W2GeSi3 (I41md)

The starting structure is that of WSi2 (I4/mmm), with 1/4 of the Si replaced by Ge in one ordered arrangement.

Structure relaxed by r2SCAN in the program VASP. Also run on that structure: PBE (Quantum ESPRESSO). Relaxed separately: LDA (VASP) and the machine-learned potential MACE-MPA-0.

Computing times, on virtual CPUs of a shared server
Method | k-points | One run
r2SCAN (VASP) | 7×7×7 | not given
r2SCAN (GPAW) | 7×7×7 | 4.9 min on 8 CPUs
LDA (VASP) | 7×7×7 | not given
r2SCAN+rVV10 (VASP) | 7×7×7 | not given
MACE-MPA-0 | n/a | under 1 s on 1 CPU
One run is the wall time to compute the 12-atom cell from scratch, at fixed geometry with those k-points, plus any analysis of its bands, orbitals and charges, which differs between methods.

The density of states is a broadened average over interpolated bands, and can be 20% or more from the value at the Fermi level itself. The orbitals' densities at the program's own Fermi level add up to more than the r2SCAN density of states. Two such values in three are over 10% too low, and some by half.

data_W2GeSi3
_symmetry_space_group_name_H-M 'I41md'
_symmetry_Int_Tables_number 109
_cell_length_a 4.587
_cell_length_b 4.587
_cell_length_c 15.783
_cell_angle_alpha 90
_cell_angle_beta 90
_cell_angle_gamma 90
loop_
_atom_site_label
_atom_site_fract_x
_atom_site_fract_y
_atom_site_fract_z
Si1 0 0 0.9175
Si2 0 0 0.4191
Si3 0 0 0.5818
Ge1 0 0 0.0831
W1 0 0 0.748
W2 0 0 0.2505

Formation energy (eV/atom): r2SCAN gives −0.176, LDA gives −0.316, MACE-MPA-0 gives −0.242
Volume per atom (Å³): r2SCAN gives 13.84, LDA gives 13.60, MACE-MPA-0 gives 13.92
Bulk modulus (GPa): MACE-MPA-0 gives 270
Density of states within 0.4 eV of E_F (states/eV per atom): r2SCAN gives 0.12, LDA gives 0.16, PBE gives 0.16

It has no band gap in r2SCAN, and the states at the Fermi level are mainly W d.

At 0 K, MACE-MPA-0 finds no imaginary vibration in a supercell of 48 atoms.